Tetragonal Hf3NbC4 from first principles

Hf3NbC4 was built from Hf3ZrC4 (P4/mmm; itself made from HfC by substitution) by replacing Zr by Nb.

Our DFT code relaxed the cell in r2SCAN, with our DFT code's soft PAW datasets, plane waves to 500 eV, Gaussian smearing of 0.1 eV. A copy was also relaxed with PBEsol (our DFT code).

Computing times, on virtual CPUs of a shared AMD EPYC server
Method | k-points | One run
r2SCAN (our DFT code) | 11×11×4 | 48 s on 1 CPU
PBEsol (our DFT code) | 11×11×4 | 27 s on 1 CPU
SCAN (VASP) | 11×11×4 | not given
HSE06 (our DFT code) | 9×9×3 | 31 s on 4 CPUs
PBEsol+DMFT (w2dynamics) | 12×12×4 | not given
One run is the wall time to compute the 8-atom cell from scratch, at fixed geometry with those k-points, plus any analysis of its bands, orbitals and charges, which differs between methods. DMFT's k-points and times are for primitive cells, which can have fewer atoms, and one run covers its bands and all the iterations of its loop.

The formation energy's elemental references include diamond-cubic C. The resistivity is only the part that phonons cause in a perfect, ordered crystal, by the Boltzmann equation with harmonic phonons and no thermal expansion. In tests, half of 74 compounds measured 1.1 to 2 times r2SCAN's value, or 1.2 to 2.1 times PBEsol's, in part from their defects. A quarter measured more, carbides often several times as much, and a few about a third less than was computed. Spin-orbit coupling is left out, and can matter with Hf: in tests with Ta, W, Re, Ir and Pt, leaving it out put the resistivity 4 to 36% low. The mean over directions is the inverse of the mean conductivity, and is near a polycrystal's value.

Tetragonal, P4/mmm (No. 123), with a = 3.254 Å, c = 9.178 Å
C 2g (0, 0, 0.255), 1d (1/2, 1/2, 1/2), 1c (1/2, 1/2, 0)
Nb 1b (0, 0, 1/2)
Hf 1a (0, 0, 0), 2h (1/2, 1/2, 0.252)

Property | Method and value
Formation energy (eV/atom) | r2SCAN gives −1.036, PBEsol gives −0.918
Volume per atom (Å³) | r2SCAN gives 12.15, PBEsol gives 11.89
Resistivity from phonons at 300 K (mean over directions), in μΩ cm | r2SCAN gives 20.9, PBEsol gives 19.0
Bulk modulus (GPa) | PBEsol gives 266

It has no band gap in r2SCAN, and the states at the Fermi level are mainly C p, Hf d and Nb d. It has none in HSE06 either. Dynamical mean-field theory (PBEsol+DMFT in w2dynamics; U = 3 eV and J = 0.48 eV on Nb d) describes the paramagnet at 600 K. Such results depend on U and J. The paramagnet is a Fermi liquid. It has a mass enhancement of 1.0 and no large unscreened d moment.

At 0 K, r2SCAN finds no imaginary vibration in a supercell of 256 atoms.